Relaxed structures: RbNaPtF6

In RbNaPtF6, every Na atom was replaced by Li, K or Cs. Each began in the structure of RbNaPtF6, and the atoms and the lattice relaxed within its symmetry.

RbNaPtF6 (P312), relaxed in r2SCAN (our DFT code):
{"group": "P312", "cell": {"a": 5.687, "c": 5.915}, "sites": [["F", "6l", 0.3888, 0.0464, 0.686], ["Na", "1d", "1/3", "2/3", 0.5], ["Pt", "1f", "2/3", "1/3", 0.5], ["Rb", "1a", 0, 0, 0]]}

RbNaPtF6 (P312), relaxed in SOGGA (VASP):
{"group": "P312", "cell": {"a": 5.731, "c": 5.808}, "sites": [["F", "6l", 0.3903, 0.0482, 0.6892], ["Na", "1d", "1/3", "2/3", 0.5], ["Pt", "1f", "2/3", "1/3", 0.5], ["Rb", "1a", 0, 0, 0]]}

RbNaPtF6 (P312), relaxed in r2SCAN+SOC (our DFT code):
{"group": "P312", "cell": {"a": 5.691, "c": 5.913}, "sites": [["F", "6l", 0.3889, 0.0462, 0.6861], ["Na", "1d", "1/3", "2/3", 0.5], ["Pt", "1f", "2/3", "1/3", 0.5], ["Rb", "1a", 0, 0, 0]]}

RbLiPtF6 (P312), relaxed in HSE06 (our DFT code):
{"group": "P312", "cell": {"a": 5.324, "c": 6.194}, "sites": [["F", "6l", 0.3749, 0.0214, 0.6733], ["Li", "1d", "1/3", "2/3", 0.5], ["Pt", "1f", "2/3", "1/3", 0.5], ["Rb", "1a", 0, 0, 0]]}

RbLiPtF6 (P312), relaxed in SOGGA (VASP):
{"group": "P312", "cell": {"a": 5.278, "c": 6.126}, "sites": [["F", "6l", 0.3704, 0.0165, 0.6766], ["Li", "1d", "1/3", "2/3", 0.5], ["Pt", "1f", "2/3", "1/3", 0.5], ["Rb", "1a", 0, 0, 0]]}

RbLiPtF6 (P312), relaxed in r2SCAN+SOC (our DFT code):
{"group": "P312", "cell": {"a": 5.249, "c": 6.218}, "sites": [["F", "6l", 0.369, 0.0149, 0.6742], ["Li", "1d", "1/3", "2/3", 0.5], ["Pt", "1f", "2/3", "1/3", 0.5], ["Rb", "1a", 0, 0, 0]]}

RbKPtF6 (P312), relaxed in PBEsol (our DFT code) (doubtful: two programs disagree under PBEsol):
{"group": "P312", "cell": {"a": 6.202, "c": 5.489}, "sites": [["F", "6l", 0.4077, 0.0759, 0.7022], ["K", "1d", "1/3", "2/3", 0.5], ["Pt", "1f", "2/3", "1/3", 0.5], ["Rb", "1a", 0, 0, 0]]}

RbKPtF6 (P312), relaxed in r2SCAN (our DFT code) (doubtful: two programs disagree under PBEsol):
{"group": "P312", "cell": {"a": 6.236, "c": 5.412}, "sites": [["F", "6l", 0.4087, 0.0767, 0.7043], ["K", "1d", "1/3", "2/3", 0.5], ["Pt", "1f", "2/3", "1/3", 0.5], ["Rb", "1a", 0, 0, 0]]}

RbKPtF6 (P312), relaxed in SOGGA (VASP):
{"group": "P312", "cell": {"a": 6.207, "c": 5.428}, "sites": [["F", "6l", 0.4074, 0.0756, 0.7044], ["K", "1d", "1/3", "2/3", 0.5], ["Pt", "1f", "2/3", "1/3", 0.5], ["Rb", "1a", 0, 0, 0]]}

RbKPtF6 (P312), relaxed in r2SCAN+SOC (our DFT code):
{"group": "P312", "cell": {"a": 6.24, "c": 5.412}, "sites": [["F", "6l", 0.4085, 0.0765, 0.7044], ["K", "1d", "1/3", "2/3", 0.5], ["Pt", "1f", "2/3", "1/3", 0.5], ["Rb", "1a", 0, 0, 0]]}

RbCsPtF6 (P312), unstable to distortion according to a learned potential, relaxed in PBEsol (our DFT code):
{"group": "P312", "cell": {"a": 6.615, "c": 5.298}, "sites": [["Cs", "1d", "1/3", "2/3", 0.5], ["F", "6l", 0.421, 0.097, 0.7122], ["Pt", "1f", "2/3", "1/3", 0.5], ["Rb", "1a", 0, 0, 0]]}

RbCsPtF6 (P312), unstable to distortion according to a learned potential, relaxed in r2SCAN (our DFT code):
{"group": "P312", "cell": {"a": 6.681, "c": 5.131}, "sites": [["Cs", "1d", "1/3", "2/3", 0.5], ["F", "6l", 0.4223, 0.0988, 0.7176], ["Pt", "1f", "2/3", "1/3", 0.5], ["Rb", "1a", 0, 0, 0]]}

RbCsPtF6 (P312), unstable to distortion according to a learned potential, relaxed in SOGGA (VASP):
{"group": "P312", "cell": {"a": 6.609, "c": 5.23}, "sites": [["Cs", "1d", "1/3", "2/3", 0.5], ["F", "6l", 0.4202, 0.0964, 0.7148], ["Pt", "1f", "2/3", "1/3", 0.5], ["Rb", "1a", 0, 0, 0]]}

RbCsPtF6 (P312), unstable to distortion according to a learned potential, relaxed in r2SCAN+SOC (our DFT code):
{"group": "P312", "cell": {"a": 6.685, "c": 5.129}, "sites": [["Cs", "1d", "1/3", "2/3", 0.5], ["F", "6l", 0.422, 0.0986, 0.7177], ["Pt", "1f", "2/3", "1/3", 0.5], ["Rb", "1a", 0, 0, 0]]}
